Computed properties of MoTi3V2N6 (Pmm2)

This crystal was built from ZrTi3V2N6 (Pmm2; itself made from TiN by substitution) by replacing Zr by Mo.

The geometry is from PBEsol (VASP, 520 eV cutoff) under symmetry constraints. Values from the machine-learned potential MACE-MPA-0 follow a separate relaxation.

Computing times, on virtual CPUs of a shared server
Method | k-points | One run
PBEsol (VASP) | 11×8×4 | 2.3 min on 4 CPUs
MACE-MPA-0 | n/a | under 1 s on 1 CPU
One run is the wall time to compute the 12-atom cell from scratch, at fixed geometry with those k-points, plus any analysis of its bands, orbitals and charges, which differs between methods.

A machine-learned potential finds that this structure, once disturbed, distorts and gains at least 20 meV per atom. The density of states is a broadened average over interpolated bands, and can be 20% or more from the value at the Fermi level itself.

Method | Formation energy (eV/atom) | Volume per atom (Å³) | Density of states within 0.4 eV of E_F (states/eV per atom)
PBEsol | −1.427 | 9.12 | 0.60
MACE-MPA-0 | −1.269 | 9.35 | n/a

It has no band gap in PBEsol, and the states at the Fermi level are mainly V d and Ti d. The tight-binding model GFN1-xTB disagrees on the volume per atom, giving 8.27 Å³. Local-orbital LDA in the program SIESTA disagrees on the formation energy, giving −1.868 eV/atom.

At 0 K, MACE-MPA-0 finds it unstable, with imaginary vibration at the zone centre (down to 127i cm⁻¹).

data_MoTi3V2N6
_symmetry_space_group_name_H-M 'Pmm2'
_symmetry_Int_Tables_number 25
_cell_length_a 2.937
_cell_length_b 4.177
_cell_length_c 8.923
_cell_angle_alpha 90
_cell_angle_beta 90
_cell_angle_gamma 90
loop_
_atom_site_label
_atom_site_fract_x
_atom_site_fract_y
_atom_site_fract_z
N1 0 0.5 0.6635
N2 0.5 0 0.5065
N3 0 0.5 0.3421
N4 0.5 0 0.1571
N5 0 0.5 0.9989
N6 0.5 0 0.8302
Ti1 0 0 0.9933
Ti2 0.5 0.5 0.8274
Ti3 0.5 0.5 0.1714
V1 0 0 0.6719
V2 0.5 0.5 0.5091
Mo1 0 0 0.3286